Relaxed structures: Y6ScGaN8

In Y6ScGaN8, one N atom in 24 (site 2 of 4) was replaced by C, Si or S. All runs used one cell of 48 atoms, in which the atoms and the lattice relaxed.

Y6ScGaN8 (R-3m), relaxed in r2SCAN+rVV10:
{"group": "R-3m", "cell": {"a": 3.381, "c": 65.324}, "sites": [["Ga", "3b", 0, 0, 0.5], ["N", "6c", 0, 0, 0.0629], ["N", "6c", 0, 0, 0.1842], ["N", "6c", 0, 0, 0.3139], ["N", "6c", 0, 0, 0.4399], ["Sc", "3a", 0, 0, 0], ["Y", "6c", 0, 0, 0.1284], ["Y", "6c", 0, 0, 0.2486], ["Y", "6c", 0, 0, 0.3744]]}

C substituting for N (site 2 of 4) in Y6ScGaN8 (R-3m), 1 in 24, spin-polarized, relaxed in r2SCAN:
48
Lattice="5.1041 -2.9469 -0.0087 5.0894 2.9213 -0.0044 -1.7295 0.9985 21.8969" pbc="T T T"
N 3.401 -1.964 1.232
N 1.704 0.977 1.245
N 5.096 0.957 1.241
Y 1.733 -1.001 2.659
Y 5.097 -0.964 2.659
Y 3.369 1.936 2.664
C 0.001 -0.001 4.132
N 3.413 0.016 4.128
N 6.782 -0.043 4.124
Y 3.369 -1.945 5.593
Y 5.097 0.938 5.59
Y 1.721 0.985 5.594
N 1.705 -0.984 7.028
N 5.098 -0.982 7.015
N 3.384 1.944 7.02
Y -0.001 0.001 8.441
Y 3.395 -0.008 8.46
Y 6.794 -0.015 8.456
N 3.41 -1.969 9.806
N 1.691 0.97 9.811
N 5.095 0.972 9.807
Ga 1.678 -0.969 10.961
Ga 5.09 -0.995 10.954
Ga 3.392 1.958 10.959
N -0.034 0.02 12.111
N 3.362 0.012 12.107
N 6.76 0.004 12.103
Y 3.369 -1.945 13.461
Y 1.666 0.994 13.467
Y 5.062 0.982 13.463
N 1.67 -0.964 14.897
N 5.067 -0.972 14.892
N 3.361 1.966 14.897
Y -0.029 0.017 16.325
Y 3.369 0.008 16.322
Y 6.766 0 16.318
N 3.375 -1.949 17.746
N 1.669 0.989 17.75
N 5.067 0.981 17.746
Y 1.677 -0.968 19.177
Y 5.074 -0.977 19.174
Y 3.368 1.963 19.178
N -0.023 0.014 20.598
N 3.375 0.004 20.593
N 6.774 -0.004 20.589
Sc -1.728 0.998 21.879
Sc 1.673 0.987 21.864
Sc 5.071 0.979 21.86

C substituting for N (site 2 of 4) in Y6ScGaN8 (R-3m), 1 in 24, spin-polarized, relaxed in PBEsol:
48
Lattice="5.0547 -2.9183 -0.0003 5.0544 2.9178 -0.0002 -1.686 0.9734 21.7113" pbc="T T T"
N 3.364 -1.942 1.227
N 1.691 0.976 1.228
N 5.055 0.965 1.228
Y 1.706 -0.985 2.652
Y 5.055 -0.949 2.652
Y 3.349 1.933 2.652
C 0 0 4.092
N 3.37 0 4.096
N 6.739 -0.001 4.095
Y 3.348 -1.933 5.54
Y 5.055 0.948 5.54
Y 1.706 0.985 5.54
N 1.69 -0.976 6.966
N 5.054 -0.967 6.965
N 3.364 1.942 6.965
Y 0 0 8.373
Y 3.369 0 8.386
Y 6.739 0 8.386
N 3.374 -1.948 9.727
N 1.68 0.97 9.727
N 5.054 0.977 9.727
Ga 1.681 -0.97 10.87
Ga 5.055 -0.979 10.87
Ga 3.375 1.948 10.87
N -0.001 0.001 12.014
N 3.368 0.001 12.012
N 6.738 0.001 12.012
Y 3.368 -1.944 13.356
Y 1.684 0.974 13.356
Y 5.053 0.972 13.356
N 1.684 -0.972 14.775
N 5.053 -0.972 14.775
N 3.368 1.946 14.775
Y -0.001 0.001 16.193
Y 3.369 0 16.193
Y 6.738 0 16.193
N 3.369 -1.945 17.604
N 1.684 0.973 17.604
N 5.054 0.973 17.604
Y 1.684 -0.972 19.026
Y 5.053 -0.973 19.026
Y 3.369 1.946 19.026
N -0.003 0.002 20.427
N 3.369 -0.002 20.427
N 6.741 0.001 20.427
Sc 3.369 -1.945 21.696
Sc 1.684 0.973 21.691
Sc 5.054 0.973 21.691

C substituting for N (site 2 of 4) in Y6ScGaN8 (R-3m), 1 in 24, spin-polarized, relaxed in r2SCAN+rVV10:
48
Lattice="5.0918 -2.9398 -0.0078 5.0779 2.9157 -0.0039 -1.7223 0.9944 21.8448" pbc="T T T"
N 3.395 -1.96 1.229
N 1.701 0.974 1.242
N 5.085 0.955 1.238
Y 1.731 -0.999 2.654
Y 5.086 -0.962 2.655
Y 3.362 1.932 2.658
C 0.001 -0.001 4.123
N 3.405 0.017 4.119
N 6.766 -0.042 4.115
Y 3.36 -1.94 5.581
Y 5.084 0.937 5.578
Y 1.717 0.984 5.582
N 1.699 -0.981 7.014
N 5.085 -0.979 7.001
N 3.376 1.941 7.005
Y -0.002 0.001 8.424
Y 3.387 -0.006 8.442
Y 6.777 -0.014 8.438
N 3.4 -1.963 9.786
N 1.687 0.969 9.791
N 5.082 0.97 9.787
Ga 1.675 -0.967 10.935
Ga 5.076 -0.99 10.93
Ga 3.382 1.955 10.933
N -0.03 0.018 12.08
N 3.358 0.01 12.076
N 6.748 0.002 12.072
Y 3.364 -1.942 13.428
Y 1.665 0.989 13.433
Y 5.054 0.979 13.429
N 1.669 -0.964 14.86
N 5.059 -0.972 14.856
N 3.357 1.96 14.86
Y -0.026 0.015 16.286
Y 3.364 0.007 16.283
Y 6.754 -0.001 16.279
N 3.371 -1.946 17.704
N 1.669 0.985 17.707
N 5.059 0.978 17.703
Y 1.676 -0.968 19.132
Y 5.065 -0.976 19.129
Y 3.364 1.957 19.133
N -0.02 0.011 20.55
N 3.371 0.002 20.546
N 6.762 -0.005 20.542
Sc -1.72 0.993 21.827
Sc 1.673 0.983 21.813
Sc 5.063 0.975 21.809

Si substituting for N (site 2 of 4) in Y6ScGaN8 (R-3m), 1 in 24, spin-polarized, relaxed in r2SCAN:
48
Lattice="5.119 -2.9554 0.001 5.1204 2.9579 0.0005 -1.703 0.9832 22.0628" pbc="T T T"
N 3.416 -1.972 1.163
N 1.703 0.984 1.161
N 5.12 0.991 1.162
Y 1.835 -1.059 2.583
Y 5.118 -0.834 2.584
Y 3.283 1.898 2.583
Si 0 0 4.166
N 3.411 -0.003 4.165
N 6.828 0.005 4.166
Y 3.279 -1.893 5.741
Y 5.121 0.831 5.74
Y 1.843 1.063 5.74
N 1.715 -0.99 7.175
N 5.12 -0.975 7.176
N 3.405 1.967 7.176
Y 0.001 0 8.526
Y 3.414 0.001 8.631
Y 6.827 0.001 8.631
N 3.435 -1.983 9.945
N 1.684 0.973 9.944
N 5.12 1.013 9.945
Ga 1.665 -0.961 11.093
Ga 5.119 -1.037 11.095
Ga 3.459 1.998 11.094
N 0.003 -0.002 12.236
N 3.417 -0.002 12.243
N 6.831 -0.001 12.243
Y 3.408 -1.968 13.591
Y 1.719 0.988 13.589
Y 5.124 0.975 13.589
N 1.71 -0.987 15.016
N 5.123 -0.987 15.017
N 3.417 1.97 15.016
Y 0.004 -0.002 16.435
Y 3.416 0 16.44
Y 6.829 -0.001 16.44
N 3.416 -1.972 17.86
N 1.71 0.984 17.857
N 5.123 0.985 17.858
Y 1.712 -0.989 19.283
Y 5.119 -0.988 19.284
Y 3.417 1.974 19.283
N 0.009 -0.005 20.693
N 3.416 0.006 20.694
N 6.823 -0.004 20.695
Sc 1.709 0.985 21.94
Sc 5.122 0.985 21.941
Sc 3.415 -1.972 22.008

Si substituting for N (site 2 of 4) in Y6ScGaN8 (R-3m), 1 in 24, spin-polarized, relaxed in PBEsol:
48
Lattice="5.0829 -2.9346 -0.0008 5.0826 2.9341 -0.0004 -1.6967 0.9796 21.8872" pbc="T T T"
N 3.397 -1.961 1.155
N 1.686 0.974 1.156
N 5.082 0.987 1.155
Y 1.828 -1.056 2.556
Y 5.084 -0.825 2.554
Y 3.256 1.878 2.554
Si -0.001 0.001 4.127
N 3.387 0.001 4.132
N 6.775 0 4.131
Y 3.255 -1.879 5.698
Y 5.085 0.82 5.695
Y 1.832 1.055 5.696
N 1.695 -0.979 7.106
N 5.081 -0.975 7.108
N 3.385 1.956 7.108
Y 0.001 0 8.474
Y 3.389 0 8.556
Y 6.777 -0.001 8.555
N 3.402 -1.964 9.854
N 1.679 0.97 9.855
N 5.082 0.995 9.854
Ga 1.667 -0.962 11.008
Ga 5.081 -1.007 11.008
Ga 3.412 1.972 11.008
N -0.002 0.001 12.139
N 3.387 0.001 12.138
N 6.775 0.001 12.137
Y 3.382 -1.952 13.485
Y 1.696 0.982 13.485
Y 5.08 0.974 13.485
N 1.693 -0.978 14.892
N 5.081 -0.978 14.892
N 3.387 1.957 14.893
Y -0.002 0.001 16.311
Y 3.386 0.002 16.313
Y 6.773 0.001 16.312
N 3.387 -1.956 17.717
N 1.693 0.979 17.716
N 5.081 0.979 17.715
Y 1.694 -0.978 19.133
Y 5.077 -0.978 19.133
Y 3.386 1.961 19.133
N 0.003 -0.002 20.537
N 3.386 0.007 20.535
N 6.77 -0.002 20.535
Sc 3.386 -1.955 21.827
Sc 1.692 0.979 21.766
Sc 5.08 0.979 21.766

Si substituting for N (site 2 of 4) in Y6ScGaN8 (R-3m), 1 in 24, spin-polarized, relaxed in r2SCAN+rVV10:
48
Lattice="5.1073 -2.9487 0.0011 5.109 2.9516 0.0005 -1.6989 0.9809 22.017" pbc="T T T"
N 3.409 -1.968 1.16
N 1.699 0.981 1.158
N 5.108 0.99 1.158
Y 1.83 -1.057 2.577
Y 5.106 -0.831 2.579
Y 3.275 1.894 2.579
Si 0 0 4.158
N 3.403 -0.003 4.158
N 6.814 0.006 4.158
Y 3.272 -1.889 5.732
Y 5.109 0.83 5.731
Y 1.837 1.061 5.731
N 1.709 -0.987 7.161
N 5.108 -0.975 7.162
N 3.4 1.964 7.162
Y 0.001 0 8.518
Y 3.406 0.001 8.613
Y 6.811 0.001 8.614
N 3.424 -1.977 9.927
N 1.684 0.973 9.926
N 5.109 1.007 9.926
Ga 1.67 -0.964 11.071
Ga 5.109 -1.025 11.072
Ga 3.443 1.988 11.071
N 0.004 -0.002 12.209
N 3.41 -0.002 12.212
N 6.816 -0.001 12.212
Y 3.403 -1.965 13.561
Y 1.713 0.985 13.559
Y 5.113 0.975 13.559
N 1.706 -0.985 14.982
N 5.112 -0.984 14.983
N 3.41 1.965 14.982
Y 0.004 -0.003 16.4
Y 3.409 0 16.404
Y 6.814 -0.001 16.405
N 3.408 -1.968 17.822
N 1.707 0.982 17.819
N 5.112 0.983 17.82
Y 1.709 -0.986 19.243
Y 5.107 -0.986 19.243
Y 3.409 1.97 19.243
N 0.009 -0.005 20.651
N 3.408 0.006 20.653
N 6.808 -0.003 20.653
Sc 1.705 0.983 21.895
Sc 5.11 0.983 21.896
Sc 3.407 -1.967 21.961

S substituting for N (site 2 of 4) in Y6ScGaN8 (R-3m), 1 in 24, relaxed in r2SCAN:
48
Lattice="5.1149 -2.9531 0 5.1146 2.9525 0 -1.705 0.9844 21.9562" pbc="T T T"
N 3.432 -1.981 1.234
N 1.683 0.972 1.234
N 5.115 1.01 1.234
Y 1.812 -1.046 2.582
Y 5.115 -0.861 2.581
Y 3.303 1.906 2.581
S 0 0 4.146
N 3.41 0 4.156
N 6.819 0 4.156
Y 3.293 -1.901 5.683
Y 5.115 0.849 5.682
Y 1.822 1.051 5.682
N 1.699 -0.981 7.068
N 5.115 -0.993 7.067
N 3.417 1.972 7.067
Y 0 0 8.474
Y 3.41 0 8.564
Y 6.819 0 8.564
N 3.424 -1.977 9.846
N 1.693 0.976 9.845
N 5.116 0.998 9.845
Ga 1.677 -0.968 11.032
Ga 5.115 -1.019 11.032
Ga 3.44 1.986 11.032
N -0.001 0.001 12.14
N 3.409 0 12.144
N 6.819 0 12.144
Y 3.404 -1.965 13.535
Y 1.71 0.987 13.533
Y 5.115 0.978 13.533
N 1.704 -0.984 14.929
N 5.114 -0.985 14.929
N 3.41 1.969 14.929
Y 0.001 0 16.377
Y 3.409 0.001 16.38
Y 6.818 -0.001 16.38
N 3.41 -1.969 17.786
N 1.705 0.984 17.783
N 5.115 0.984 17.783
Y 1.708 -0.986 19.212
Y 5.111 -0.986 19.213
Y 3.409 1.973 19.213
N 0.011 -0.006 20.641
N 3.41 0.012 20.641
N 6.809 -0.007 20.641
Sc 3.41 -1.969 21.922
Sc 1.705 0.984 21.853
Sc 5.115 0.984 21.853

S substituting for N (site 2 of 4) in Y6ScGaN8 (R-3m), 1 in 24, relaxed in PBEsol:
48
Lattice="5.079 -2.9324 0.0001 5.0786 2.9317 0 -1.6928 0.9773 21.776" pbc="T T T"
N 3.409 -1.968 1.221
N 1.669 0.964 1.221
N 5.079 1.004 1.221
Y 1.796 -1.037 2.56
Y 5.079 -0.859 2.56
Y 3.284 1.895 2.56
S 0 0 4.11
N 3.386 0 4.12
N 6.771 0 4.12
Y 3.276 -1.891 5.635
Y 5.079 0.849 5.634
Y 1.804 1.041 5.634
N 1.684 -0.972 7.008
N 5.08 -0.99 7.008
N 3.396 1.96 7.008
Y 0 0 8.417
Y 3.386 0 8.487
Y 6.772 0 8.487
N 3.394 -1.96 9.76
N 1.687 0.973 9.76
N 5.08 0.985 9.76
Ga 1.68 -0.97 10.941
Ga 5.081 -0.998 10.941
Ga 3.405 1.963 10.941
N -0.001 0 12.045
N 3.385 0 12.045
N 6.771 0 12.046
Y 3.383 -1.953 13.424
Y 1.695 0.979 13.423
Y 5.078 0.974 13.423
N 1.692 -0.977 14.807
N 5.078 -0.978 14.808
N 3.385 1.955 14.807
Y 0 0 16.245
Y 3.385 0.001 16.247
Y 6.77 -0.001 16.247
N 3.386 -1.955 17.643
N 1.693 0.977 17.64
N 5.079 0.977 17.64
Y 1.695 -0.979 19.056
Y 5.075 -0.979 19.056
Y 3.385 1.958 19.056
N 0.01 -0.006 20.476
N 3.386 0.011 20.476
N 6.762 -0.006 20.476
Sc 3.386 -1.955 21.738
Sc 1.693 0.977 21.676
Sc 5.079 0.977 21.676

S substituting for N (site 2 of 4) in Y6ScGaN8 (R-3m), 1 in 24, relaxed in r2SCAN+rVV10:
48
Lattice="5.1023 -2.9458 0.0001 5.102 2.9452 0 -1.7006 0.9818 21.9023" pbc="T T T"
N 3.424 -1.977 1.229
N 1.678 0.969 1.229
N 5.102 1.007 1.229
Y 1.808 -1.044 2.577
Y 5.103 -0.859 2.576
Y 3.295 1.902 2.576
S 0 0 4.136
N 3.401 0 4.146
N 6.802 0 4.146
Y 3.287 -1.898 5.671
Y 5.103 0.849 5.67
Y 1.816 1.048 5.67
N 1.694 -0.978 7.052
N 5.103 -0.992 7.052
N 3.41 1.968 7.052
Y 0 0 8.46
Y 3.401 0 8.543
Y 6.803 0 8.543
N 3.413 -1.971 9.825
N 1.691 0.975 9.824
N 5.103 0.994 9.824
Ga 1.677 -0.968 11.005
Ga 5.102 -1.011 11.005
Ga 3.427 1.978 11.005
N -0.001 0 12.109
N 3.401 0 12.111
N 6.802 0 12.111
Y 3.397 -1.961 13.499
Y 1.705 0.984 13.498
Y 5.102 0.977 13.498
N 1.7 -0.982 14.891
N 5.102 -0.982 14.891
N 3.401 1.964 14.891
Y 0.001 0 16.336
Y 3.401 0.001 16.339
Y 6.802 -0.001 16.339
N 3.402 -1.964 17.741
N 1.701 0.982 17.738
N 5.102 0.981 17.739
Y 1.704 -0.984 19.165
Y 5.099 -0.984 19.166
Y 3.401 1.967 19.166
N 0.011 -0.006 20.59
N 3.402 0.011 20.59
N 6.793 -0.006 20.591
Sc 1.701 0.982 21.801
Sc 5.102 0.982 21.801
Sc 3.401 -1.964 21.867
